Relaxed structures: Ti2Pt2GeSi

A uniaxial stress strained Ti2Pt2GeSi along [0001]. Positive strain is tensile. Indices refer to the conventional cell of the ordered crystal (R3m). On the cubic axes of the simpler crystal in which Si and Ge aren't told apart, [0001] is of the type <111>. The atoms and the rest of the lattice relaxed, so that the only stress is the imposed one.

Ti2Pt2GeSi (R3m), -0.75% uniaxial strain along [0001], relaxed in r2SCAN (VASP):
{"group": "R3m", "cell": {"a": 4.186, "c": 20.334}, "sites": [["Ge", "3a", 0, 0, 0.75], ["Pt", "3a", 0, 0, 0.127], ["Pt", "3a", 0, 0, 0.6232], ["Si", "3a", 0, 0, 0.2504], ["Ti", "3a", 0, 0, 0.4999], ["Ti", "3a", 0, 0, 0.9994]]}

Ti2Pt2GeSi (R3m), -0.75% uniaxial strain along [0001], relaxed in PBEsol (Quantum ESPRESSO):
{"group": "R3m", "cell": {"a": 4.164, "c": 20.226}, "sites": [["Ge", "3a", 0, 0, 0.25], ["Pt", "3a", 0, 0, 0.3768], ["Pt", "3a", 0, 0, 0.873], ["Si", "3a", 0, 0, 0.7495], ["Ti", "3a", 0, 0, 0.0006], ["Ti", "3a", 0, 0, 0.5001]]}

Ti2Pt2GeSi (R3m), -1.5% uniaxial strain along [0001], relaxed in r2SCAN (VASP):
{"group": "R3m", "cell": {"a": 4.195, "c": 20.18}, "sites": [["Ge", "3a", 0, 0, 0.2496], ["Pt", "3a", 0, 0, 0.3767], ["Pt", "3a", 0, 0, 0.873], ["Si", "3a", 0, 0, 0.7492], ["Ti", "3a", 0, 0, 0.001], ["Ti", "3a", 0, 0, 0.5005]]}

Ti2Pt2GeSi (R3m), -1.5% uniaxial strain along [0001], relaxed in PBEsol (Quantum ESPRESSO):
{"group": "R3m", "cell": {"a": 4.173, "c": 20.073}, "sites": [["Ge", "3a", 0, 0, 0.2496], ["Pt", "3a", 0, 0, 0.3768], ["Pt", "3a", 0, 0, 0.873], ["Si", "3a", 0, 0, 0.7491], ["Ti", "3a", 0, 0, 0.001], ["Ti", "3a", 0, 0, 0.5006]]}

Ti2Pt2GeSi (R3m), -2.25% uniaxial strain along [0001], relaxed in r2SCAN (VASP):
{"group": "R3m", "cell": {"a": 4.203, "c": 20.026}, "sites": [["Ge", "3a", 0, 0, 0.7509], ["Pt", "3a", 0, 0, 0.127], ["Pt", "3a", 0, 0, 0.6233], ["Si", "3a", 0, 0, 0.2511], ["Ti", "3a", 0, 0, 0.4991], ["Ti", "3a", 0, 0, 0.9986]]}

Ti2Pt2GeSi (R3m), -2.25% uniaxial strain along [0001], relaxed in PBEsol (Quantum ESPRESSO):
{"group": "R3m", "cell": {"a": 4.182, "c": 19.92}, "sites": [["Ge", "3a", 0, 0, 0.2491], ["Pt", "3a", 0, 0, 0.3767], ["Pt", "3a", 0, 0, 0.873], ["Si", "3a", 0, 0, 0.7487], ["Ti", "3a", 0, 0, 0.0014], ["Ti", "3a", 0, 0, 0.501]]}

Ti2Pt2GeSi (R3m), -2.25% uniaxial strain along [0001], other dimensions held, relaxed in r2SCAN (VASP):
{"group": "R3m", "cell": {"a": 4.177, "c": 20.026}, "sites": [["Ge", "3a", 0, 0, 0.2494], ["Pt", "3a", 0, 0, 0.3767], ["Pt", "3a", 0, 0, 0.873], ["Si", "3a", 0, 0, 0.7491], ["Ti", "3a", 0, 0, 0.0011], ["Ti", "3a", 0, 0, 0.5007]]}

Ti2Pt2GeSi (R3m), -2.25% uniaxial strain along [0001], other dimensions held, relaxed in PBEsol (Quantum ESPRESSO):
{"group": "R3m", "cell": {"a": 4.155, "c": 19.92}, "sites": [["Ge", "3a", 0, 0, 0.7506], ["Pt", "3a", 0, 0, 0.127], ["Pt", "3a", 0, 0, 0.6233], ["Si", "3a", 0, 0, 0.2511], ["Ti", "3a", 0, 0, 0.4992], ["Ti", "3a", 0, 0, 0.9989]]}
